Relaxed structures: WMoSe4

Sheets with different numbers of (100) layers were taken from layered WMoSe4, stacked as in the bulk. Indices refer to the conventional cell of the ordered crystal (Cc). On the hexagonal axes of the simpler crystal in which Mo and W aren't told apart, (100) is of the type {0001}. Each sheet stands free in vacuum, and its atoms and in-plane lattice relaxed.

WMoSe4 (Cc), relaxed in PBE+D3(BJ) (VASP):
{"group": "Cc", "cell": {"a": 13.258, "b": 6.571, "c": 5.691, "beta": 106.62}, "sites": [["Mo", "4a", 0.3752, 0.3753, 0.1659], ["Se", "4a", 0.0071, 0.1246, 0.4211], ["Se", "4a", 0.0072, 0.3745, 0.9217], ["Se", "4a", 0.2431, 0.3754, 0.745], ["Se", "4a", 0.2431, 0.1254, 0.2458], ["W", "4a", 0.3753, 0.1253, 0.6678]]}

A sheet of WMoSe4 (Cc), 1 layer, relaxed in PBE+D3(BJ) (VASP):
12
Lattice="5.6908 0 0 0 6.5724 0 0 0 16.3522" pbc="T T F"
Se 2.369 0.819 6.495
Se 5.218 2.462 6.494
Se 2.373 4.111 6.494
Se 5.215 5.753 6.495
Mo 4.264 0.82 8.176
W 1.427 2.463 8.176
W 4.273 4.11 8.176
Mo 1.418 5.753 8.176
Se 2.369 0.819 9.857
Se 5.218 2.462 9.858
Se 2.373 4.111 9.858
Se 5.215 5.753 9.857

A sheet of WMoSe4 (Cc), 2 layers, relaxed in PBE+D3(BJ) (VASP):
24
Lattice="5.6898 0 0 0 6.5716 0 0 0 22.6947" pbc="T T F"
Se 2.368 0.819 6.477
Se 5.217 2.461 6.476
Se 2.372 4.11 6.476
Se 5.213 5.753 6.477
Mo 4.262 0.82 8.157
W 1.427 2.462 8.157
W 4.272 4.109 8.157
Mo 1.417 5.752 8.157
Se 2.368 0.819 9.837
Se 5.217 2.461 9.837
Se 2.372 4.11 9.837
Se 5.213 5.753 9.837
Se 4.27 0.825 12.858
Se 1.422 2.467 12.858
Se 4.266 4.104 12.858
Se 1.425 5.747 12.858
W 0.48 0.823 14.535
Mo 3.315 2.466 14.537
Mo 0.47 4.105 14.537
W 3.325 5.748 14.535
Se 4.27 0.824 16.218
Se 1.421 2.467 16.217
Se 4.266 4.105 16.217
Se 1.425 5.747 16.218
